Relaxed structures: Na2Pd3O4

In Na2Pd3O4, every Pd atom was replaced by Ni, Cu or Pt. Each began in the structure of Na2Pd3O4, and the atoms and the lattice relaxed within its symmetry.

Na2Pd3O4 (Immm), relaxed in r2SCAN (VASP):
{"group": "Immm", "cell": {"a": 3.059, "b": 5.467, "c": 13.108}, "sites": [["Na", "4i", 0, 0, 0.2021], ["O", "8l", 0, 0.2465, 0.3837], ["Pd", "2b", 0, 0.5, 0.5], ["Pd", "4j", 0, 0.5, 0.107]]}

Na2Pd3O4 (Immm), relaxed in PBEsol (Quantum ESPRESSO):
{"group": "Immm", "cell": {"a": 3.058, "b": 5.448, "c": 13.202}, "sites": [["Na", "4i", 0, 0, 0.2025], ["O", "8l", 0, 0.246, 0.3853], ["Pd", "2b", 0, 0.5, 0.5], ["Pd", "4j", 0, 0.5, 0.1051]]}

Na2Pd3O4 (Immm), relaxed in LDA (SIESTA):
{"group": "Immm", "cell": {"a": 3.024, "b": 5.379, "c": 12.92}, "sites": [["Na", "4i", 0, 0, 0.2039], ["O", "8l", 0, 0.2464, 0.3842], ["Pd", "2b", 0, 0.5, 0.5], ["Pd", "4j", 0, 0.5, 0.1054]]}

Na2Ni3O4 (Immm), relaxed in PBEsol (Quantum ESPRESSO):
{"group": "Immm", "cell": {"a": 2.821, "b": 5.121, "c": 12.713}, "sites": [["Na", "4i", 0, 0, 0.2059], ["Ni", "2b", 0, 0.5, 0.5], ["Ni", "4j", 0, 0.5, 0.0975], ["O", "8l", 0, 0.2407, 0.3924]]}

Na2Ni3O4 (Immm), relaxed in LDA (SIESTA):
{"group": "Immm", "cell": {"a": 2.791, "b": 5.075, "c": 12.407}, "sites": [["Na", "4i", 0, 0, 0.2077], ["Ni", "2b", 0, 0.5, 0.5], ["Ni", "4j", 0, 0.5, 0.0976], ["O", "8l", 0, 0.2411, 0.3907]]}

Na2Cu3O4 (Immm), relaxed in r2SCAN (VASP):
{"group": "Immm", "cell": {"a": 2.927, "b": 5.337, "c": 12.664}, "sites": [["Cu", "2b", 0, 0.5, 0.5], ["Cu", "4j", 0, 0.5, 0.1035], ["Na", "4i", 0, 0, 0.2021], ["O", "8l", 0, 0.2388, 0.3873]]}

Na2Cu3O4 (Immm), relaxed in PBEsol (Quantum ESPRESSO):
{"group": "Immm", "cell": {"a": 2.929, "b": 5.311, "c": 12.748}, "sites": [["Cu", "2b", 0, 0.5, 0.5], ["Cu", "4j", 0, 0.5, 0.1019], ["Na", "4i", 0, 0, 0.203], ["O", "8l", 0, 0.2388, 0.389]]}

Na2Cu3O4 (Immm), relaxed in LDA (SIESTA):
{"group": "Immm", "cell": {"a": 2.904, "b": 5.243, "c": 12.437}, "sites": [["Cu", "2b", 0, 0.5, 0.5], ["Cu", "4j", 0, 0.5, 0.101], ["Na", "4i", 0, 0, 0.2053], ["O", "8l", 0, 0.2406, 0.3873]]}

Na2Pt3O4 (Immm), relaxed in PBEsol (Quantum ESPRESSO):
{"group": "Immm", "cell": {"a": 3.12, "b": 5.396, "c": 13.448}, "sites": [["Na", "4i", 0, 0, 0.2019], ["O", "8l", 0, 0.2432, 0.3882], ["Pt", "2b", 0, 0.5, 0.5], ["Pt", "4j", 0, 0.5, 0.106]]}

Na2Pt3O4 (Immm), relaxed in LDA (SIESTA):
{"group": "Immm", "cell": {"a": 3.095, "b": 5.35, "c": 13.201}, "sites": [["Na", "4i", 0, 0, 0.2029], ["O", "8l", 0, 0.2441, 0.3867], ["Pt", "2b", 0, 0.5, 0.5], ["Pt", "4j", 0, 0.5, 0.1067]]}

Na2Pt3O4 (Immm), held on the lattice of Na2Pd3O4, relaxed in r2SCAN (VASP):
{"group": "Immm", "cell": {"a": 3.059, "b": 5.467, "c": 13.108}, "sites": [["Na", "4i", 0, 0, 0.2019], ["O", "8l", 0, 0.2463, 0.3844], ["Pt", "2b", 0, 0.5, 0.5], ["Pt", "4j", 0, 0.5, 0.1094]]}

Na2Pt3O4 (Immm), held on the lattice of Na2Pd3O4, relaxed in PBEsol (Quantum ESPRESSO):
{"group": "Immm", "cell": {"a": 3.058, "b": 5.448, "c": 13.202}, "sites": [["Na", "4i", 0, 0, 0.2026], ["O", "8l", 0, 0.2447, 0.3868], ["Pt", "2b", 0, 0.5, 0.5], ["Pt", "4j", 0, 0.5, 0.1069]]}

Na2Pt3O4 (Immm), held on the lattice of Na2Pd3O4, relaxed in LDA (SIESTA):
{"group": "Immm", "cell": {"a": 3.024, "b": 5.379, "c": 12.919}, "sites": [["Na", "4i", 0, 0, 0.2037], ["O", "8l", 0, 0.2463, 0.3846], ["Pt", "2b", 0, 0.5, 0.5], ["Pt", "4j", 0, 0.5, 0.108]]}
